Relaxed structures: ScInGa2O6

One point defect at a time was put into ScInGa2O6: Ga vacancy (site 1 of 2); Ga vacancy (site 2 of 2). The perfect cell has 40 atoms. Its lattice was held, and the atoms relaxed.

A neutral Ga vacancy (site 1 of 2) in ScInGa2O6 (R3), 40-atom cell, spin-polarized, relaxed in r2SCAN (VASP):
{"group": "R3", "cell": {"a": 10.449, "c": 13.809}, "sites": [["Ga", "3a", 0, 0, 0.8562], ["Ga", "9b", 0.1633, 0.8292, 0.6854], ["Ga", "9b", 0.1659, 0.8287, 0.1944], ["In", "3a", 0, 0, 0.1591], ["In", "9b", 0.1654, 0.3385, 0.4702], ["O", "9b", 0.0047, 0.3158, 0.0782], ["O", "9b", 0.0106, 0.6551, 0.2565], ["O", "9b", 0.0113, 0.817, 0.0862], ["O", "9b", 0.0119, 0.1849, 0.5804], ["O", "9b", 0.0158, 0.1717, 0.2484], ["O", "9b", 0.019, 0.863, 0.7513], ["O", "9b", 0.159, 0.703, 0.0881], ["O", "9b", 0.1747, 0.0247, 0.9195], ["Sc", "3a", 0, 0, 0.6416], ["Sc", "9b", 0.1613, 0.3352, 0.9713]]}

A neutral Ga vacancy (site 1 of 2) in ScInGa2O6 (R3), 40-atom cell, spin-polarized, relaxed in PBEsol (VASP):
{"group": "R3", "cell": {"a": 10.441, "c": 13.785}, "sites": [["Ga", "3a", 0, 0, 0.858], ["Ga", "9b", 0.1648, 0.8302, 0.686], ["Ga", "9b", 0.167, 0.8265, 0.1923], ["In", "3a", 0, 0, 0.1557], ["In", "9b", 0.1666, 0.3368, 0.4703], ["O", "9b", 0.007, 0.3177, 0.0789], ["O", "9b", 0.01, 0.8202, 0.0844], ["O", "9b", 0.0101, 0.6553, 0.2564], ["O", "9b", 0.0123, 0.1859, 0.5831], ["O", "9b", 0.0165, 0.1734, 0.2459], ["O", "9b", 0.0192, 0.8631, 0.7516], ["O", "9b", 0.1636, 0.702, 0.0883], ["O", "9b", 0.1753, 0.0221, 0.9194], ["Sc", "3a", 0, 0, 0.6423], ["Sc", "9b", 0.1653, 0.3384, 0.9733]]}

A neutral Ga vacancy (site 2 of 2) in ScInGa2O6 (R3), 40-atom cell, spin-polarized, relaxed in r2SCAN (VASP):
{"group": "R3", "cell": {"a": 10.449, "c": 13.809}, "sites": [["Ga", "3a", 0, 0, 0.3538], ["Ga", "9b", 0.1626, 0.3338, 0.1871], ["Ga", "9b", 0.1654, 0.3368, 0.6924], ["In", "3a", 0, 0, 0.1386], ["In", "9b", 0.1632, 0.8255, 0.4692], ["O", "9b", 0.0011, 0.6822, 0.5801], ["O", "9b", 0.0097, 0.1927, 0.5872], ["O", "9b", 0.0125, 0.3601, 0.755], ["O", "9b", 0.0139, 0.823, 0.0783], ["O", "9b", 0.0148, 0.157, 0.2525], ["O", "9b", 0.022, 0.8546, 0.7468], ["O", "9b", 0.1558, 0.459, 0.59], ["O", "9b", 0.1759, 0.148, 0.418], ["Sc", "3a", 0, 0, 0.6604], ["Sc", "9b", 0.1653, 0.8245, 0.9737]]}

A neutral Ga vacancy (site 2 of 2) in ScInGa2O6 (R3), 40-atom cell, spin-polarized, relaxed in PBEsol (VASP):
{"group": "R3", "cell": {"a": 10.441, "c": 13.785}, "sites": [["Ga", "3a", 0, 0, 0.3559], ["Ga", "9b", 0.164, 0.3338, 0.1878], ["Ga", "9b", 0.1669, 0.3394, 0.6905], ["In", "3a", 0, 0, 0.1397], ["In", "9b", 0.1662, 0.8255, 0.4709], ["O", "9b", 0.0033, 0.6822, 0.5812], ["O", "9b", 0.0069, 0.1858, 0.5853], ["O", "9b", 0.0125, 0.3599, 0.7549], ["O", "9b", 0.0145, 0.1576, 0.2533], ["O", "9b", 0.0151, 0.8223, 0.0809], ["O", "9b", 0.0233, 0.8553, 0.7446], ["O", "9b", 0.1591, 0.4638, 0.5911], ["O", "9b", 0.1773, 0.1508, 0.4176], ["Sc", "3a", 0, 0, 0.6548], ["Sc", "9b", 0.1667, 0.8286, 0.9731]]}
